Y2Ag2Cd3 (C2/m)

Y2Ag2Cd3 was derived from Y2Ag2Al3 (C2/m) by replacing Al by Cd.

How was it computed?
Structure relaxed by r2SCAN in a DFT program. Relaxed separately: PBEsol and the machine-learned potential PET-OMat-S.

Computing times, on virtual CPUs of a shared AMD EPYC server
Method | k-points | One run
r2SCAN | 9×9×6 | 2.2 min on 1 CPU
PBEsol | 9×9×6 | 84 s on 1 CPU
r2SCAN+rVV10 | 9×9×6 | 79 s on 1 CPU
HSE06 | 7×7×5 | 74 s on 8 CPUs
PET-OMat-S | n/a | under 1 s on 1 CPU
One run is the wall time to compute the 7-atom cell from scratch, at fixed geometry with those k-points, plus any analysis of its bands, orbitals and charges, which differs between methods.

The density of states is a broadened average over interpolated bands, and can be 20% or more from the value at the Fermi level itself.

Where are the atoms?
{"space_group": "C2/m (No. 12)", "abc_angstrom": [10.032, 4.627, 7.283], "angles": [90, 110.27, 90], "sites": [["Cd", "2a", 0, 0, 0], ["Cd", "4i", 0.1187, 0, 0.4321], ["Y", "4i", 0.3617, 0, 0.2248], ["Ag", "4i", 0.6576, 0, 0.2057]]}

What does the calculation predict?
Property | r2SCAN | PBEsol | PET-OMat-S
Formation energy (eV/atom) | −0.320 | −0.323 | −0.306
Volume per atom (Å³) | 22.65 | 21.88 | 23.17
Bulk modulus (GPa) | n/a | n/a | 64
Density of states at E_F (states/eV per atom) | 0.59 | 0.65 | n/a

It has no band gap in r2SCAN, and the states at the Fermi level are mainly Y d. It has none in HSE06 either.

What is known of its stability?
At 0 K, PET-OMat-S finds no imaginary vibration in a supercell of 56 atoms.